Relaxed structures: Na2ZnHfO4

Shear strain was applied to Na2ZnHfO4 between [010] and [100]. The strain is the decrease of the right angle between them, in hundredths of a radian. Indices refer to the conventional cell of the ordered crystal (C2/m). On the hexagonal axes of the simpler crystal in which Zn and Hf aren't told apart, [010] is of the type <11-20>. Only the atoms relaxed in the strained cells.

Na2ZnHfO4 (C2/m), relaxed in PBE (SIESTA):
{"group": "C2/m", "cell": {"a": 11.057, "b": 3.175, "c": 5.528, "beta": 98.92}, "sites": [["Hf", "2a", 0, 0, 0], ["Na", "4i", 0.2455, 0, 0.7334], ["O", "4i", 0.1007, 0, 0.3569], ["O", "4i", 0.1073, 0.5, 0.8922], ["Zn", "2d", 0, 0.5, 0.5]]}

Na2ZnHfO4 (C2/m), +1.2% shear strain between [010] and [100], relaxed in PBEsol (our DFT code):
{"group": "P-1", "cell": {"a": 3.138, "b": 5.444, "c": 5.66, "alpha": 98.4, "beta": 105.4, "gamma": 90.1}, "sites": [["Hf", "1a", 0, 0, 0], ["Na", "2i", 0.2466, 0.7334, 0.4919], ["O", "2i", 0.0994, 0.3595, 0.2007], ["O", "2i", 0.3958, 0.1082, 0.7837], ["Zn", "1e", 0.5, 0.5, 0]]}

Na2ZnHfO4 (C2/m), +1.2% shear strain between [010] and [100], relaxed in r2SCAN (our DFT code):
{"group": "P-1", "cell": {"a": 3.145, "b": 5.449, "c": 5.648, "alpha": 98.53, "beta": 105.48, "gamma": 90.11}, "sites": [["Hf", "1a", 0, 0, 0], ["Na", "2i", 0.2468, 0.733, 0.4921], ["O", "2i", 0.1, 0.3592, 0.2017], ["O", "2i", 0.3959, 0.11, 0.7841], ["Zn", "1e", 0.5, 0.5, 0]]}

Na2ZnHfO4 (C2/m), +1.2% shear strain between [010] and [100], relaxed in PBE (SIESTA):
{"group": "P-1", "cell": {"a": 3.175, "b": 5.527, "c": 5.734, "alpha": 98.58, "beta": 105.38, "gamma": 90.11}, "sites": [["Hf", "1a", 0, 0, 0], ["Na", "2i", 0.2461, 0.7333, 0.491], ["O", "2i", 0.0999, 0.357, 0.2013], ["O", "2i", 0.3966, 0.1077, 0.7854], ["Zn", "1e", 0.5, 0.5, 0]]}

Na2ZnHfO4 (C2/m), +2.4% shear strain between [010] and [100], relaxed in PBEsol (our DFT code):
{"group": "P-1", "cell": {"a": 3.138, "b": 5.444, "c": 5.643, "alpha": 98.4, "beta": 104.77, "gamma": 90.21}, "sites": [["Hf", "1a", 0, 0, 0], ["Na", "2i", 0.2473, 0.7334, 0.492], ["O", "2i", 0.0985, 0.3596, 0.2007], ["O", "2i", 0.3998, 0.1081, 0.7837], ["Zn", "1e", 0.5, 0.5, 0]]}

Na2ZnHfO4 (C2/m), +2.4% shear strain between [010] and [100], relaxed in r2SCAN (our DFT code):
{"group": "P-1", "cell": {"a": 3.145, "b": 5.449, "c": 5.63, "alpha": 98.53, "beta": 104.84, "gamma": 90.21}, "sites": [["Hf", "1a", 0, 0, 0], ["Na", "2i", 0.2477, 0.7329, 0.4923], ["O", "2i", 0.0991, 0.3592, 0.2017], ["O", "2i", 0.3998, 0.1099, 0.7841], ["Zn", "1e", 0.5, 0.5, 0]]}

Na2ZnHfO4 (C2/m), +2.4% shear strain between [010] and [100], relaxed in PBE (SIESTA):
{"group": "P-1", "cell": {"a": 3.175, "b": 5.527, "c": 5.716, "alpha": 98.58, "beta": 104.75, "gamma": 90.21}, "sites": [["Hf", "1a", 0, 0, 0], ["Na", "2i", 0.2471, 0.7332, 0.4911], ["O", "2i", 0.0987, 0.3571, 0.2012], ["O", "2i", 0.4004, 0.1076, 0.7854], ["Zn", "1e", 0.5, 0.5, 0]]}

Na2ZnHfO4 (C2/m), +3.6% shear strain between [010] and [100], relaxed in PBEsol (our DFT code):
{"group": "P-1", "cell": {"a": 3.138, "b": 5.444, "c": 5.625, "alpha": 98.4, "beta": 104.13, "gamma": 90.31}, "sites": [["Hf", "1a", 0, 0, 0], ["Na", "2i", 0.2481, 0.7332, 0.4921], ["O", "2i", 0.0976, 0.3596, 0.2007], ["O", "2i", 0.4037, 0.108, 0.7837], ["Zn", "1e", 0.5, 0.5, 0]]}

Na2ZnHfO4 (C2/m), +3.6% shear strain between [010] and [100], relaxed in r2SCAN (our DFT code):
{"group": "P-1", "cell": {"a": 3.145, "b": 5.449, "c": 5.613, "alpha": 98.53, "beta": 104.2, "gamma": 90.32}, "sites": [["Hf", "1a", 0, 0, 0], ["Na", "2i", 0.2487, 0.7328, 0.4924], ["O", "2i", 0.0983, 0.3593, 0.2017], ["O", "2i", 0.4037, 0.1098, 0.7841], ["Zn", "1e", 0.5, 0.5, 0]]}

Na2ZnHfO4 (C2/m), +3.6% shear strain between [010] and [100], relaxed in PBE (SIESTA):
{"group": "P-1", "cell": {"a": 3.176, "b": 5.527, "c": 5.698, "alpha": 98.58, "beta": 104.11, "gamma": 90.32}, "sites": [["Hf", "1a", 0, 0, 0], ["Na", "2i", 0.2483, 0.7331, 0.4913], ["O", "2i", 0.0974, 0.3572, 0.2011], ["O", "2i", 0.4042, 0.1074, 0.7854], ["Zn", "1e", 0.5, 0.5, 0]]}
